Relaxed structures: MgCu2SiSe4

In MgCu2SiSe4, every Cu atom was replaced by Li or Au. Each began in the structure of MgCu2SiSe4, and the atoms and the lattice relaxed within its symmetry.

MgCu2SiSe4 (I-42m), relaxed in PBEsol (GPAW):
{"group": "I-42m", "cell": {"a": 5.675, "c": 10.775}, "sites": [["Cu", "4d", 0, 0.5, 0.25], ["Mg", "2a", 0, 0, 0], ["Se", "8i", 0.2286, 0.2286, 0.6302], ["Si", "2b", 0, 0, 0.5]]}

MgCu2SiSe4 (I-42m), relaxed in rev-vdW-DF2 (VASP):
{"group": "I-42m", "cell": {"a": 5.708, "c": 10.914}, "sites": [["Cu", "4d", 0, 0.5, 0.25], ["Mg", "2a", 0, 0, 0], ["Se", "8i", 0.2293, 0.2293, 0.6289], ["Si", "2b", 0, 0, 0.5]]}

MgCu2SiSe4 (I-42m), relaxed in OFR2 (VASP):
{"group": "I-42m", "cell": {"a": 5.648, "c": 10.799}, "sites": [["Cu", "4d", 0, 0.5, 0.25], ["Mg", "2a", 0, 0, 0], ["Se", "8i", 0.2295, 0.2295, 0.6293], ["Si", "2b", 0, 0, 0.5]]}

MgCu2SiSe4 (I-42m), relaxed in r2SCAN0 (VASP):
{"group": "I-42m", "cell": {"a": 5.663, "c": 10.891}, "sites": [["Cu", "4d", 0, 0.5, 0.25], ["Mg", "2a", 0, 0, 0], ["Se", "8i", 0.227, 0.227, 0.6258], ["Si", "2b", 0, 0, 0.5]]}

MgCu2SiSe4 (I-42m), relaxed in LDA (SIESTA):
{"group": "I-42m", "cell": {"a": 5.667, "c": 10.752}, "sites": [["Cu", "4d", 0, 0.5, 0.25], ["Mg", "2a", 0, 0, 0], ["Se", "8i", 0.2295, 0.2295, 0.6301], ["Si", "2b", 0, 0, 0.5]]}

MgLi2SiSe4 (I-42m), relaxed in r2SCAN (VASP):
{"group": "I-42m", "cell": {"a": 5.674, "c": 11.6}, "sites": [["Li", "4d", 0, 0.5, 0.25], ["Mg", "2a", 0, 0, 0], ["Se", "8i", 0.2259, 0.2259, 0.6198], ["Si", "2b", 0, 0, 0.5]]}

MgLi2SiSe4 (I-42m), relaxed in OFR2 (VASP):
{"group": "I-42m", "cell": {"a": 5.639, "c": 11.498}, "sites": [["Li", "4d", 0, 0.5, 0.25], ["Mg", "2a", 0, 0, 0], ["Se", "8i", 0.2269, 0.2269, 0.6212], ["Si", "2b", 0, 0, 0.5]]}

MgLi2SiSe4 (I-42m), relaxed in LDA (SIESTA):
{"group": "I-42m", "cell": {"a": 5.66, "c": 11.273}, "sites": [["Li", "4d", 0, 0.5, 0.25], ["Mg", "2a", 0, 0, 0], ["Se", "8i", 0.2268, 0.2268, 0.6242], ["Si", "2b", 0, 0, 0.5]]}

MgAu2SiSe4 (I-42m), unstable to distortion according to a learned potential, relaxed in rev-vdW-DF2 (VASP):
{"group": "I-42m", "cell": {"a": 5.853, "c": 11.706}, "sites": [["Au", "4d", 0, 0.5, 0.25], ["Mg", "2a", 0, 0, 0], ["Se", "8i", 0.2284, 0.2284, 0.6158], ["Si", "2b", 0, 0, 0.5]]}

MgAu2SiSe4 (I-42m), unstable to distortion according to a learned potential, relaxed in r2SCAN (VASP):
{"group": "I-42m", "cell": {"a": 5.82, "c": 11.677}, "sites": [["Au", "4d", 0, 0.5, 0.25], ["Mg", "2a", 0, 0, 0], ["Se", "8i", 0.2272, 0.2272, 0.6148], ["Si", "2b", 0, 0, 0.5]]}

MgAu2SiSe4 (I-42m), unstable to distortion according to a learned potential, relaxed in r2SCAN0 (VASP):
{"group": "I-42m", "cell": {"a": 5.79, "c": 11.602}, "sites": [["Au", "4d", 0, 0.5, 0.25], ["Mg", "2a", 0, 0, 0], ["Se", "8i", 0.2264, 0.2264, 0.6137], ["Si", "2b", 0, 0, 0.5]]}

MgAu2SiSe4 (I-42m), unstable to distortion according to a learned potential, relaxed in HSE06 (VASP):
{"group": "I-42m", "cell": {"a": 5.819, "c": 11.679}, "sites": [["Au", "4d", 0, 0.5, 0.25], ["Mg", "2a", 0, 0, 0], ["Se", "8i", 0.2263, 0.2263, 0.6141], ["Si", "2b", 0, 0, 0.5]]}

MgAu2SiSe4 (I-42m), unstable to distortion according to a learned potential, relaxed in LDA (SIESTA):
{"group": "I-42m", "cell": {"a": 5.835, "c": 11.475}, "sites": [["Au", "4d", 0, 0.5, 0.25], ["Mg", "2a", 0, 0, 0], ["Se", "8i", 0.2287, 0.2287, 0.6165], ["Si", "2b", 0, 0, 0.5]]}
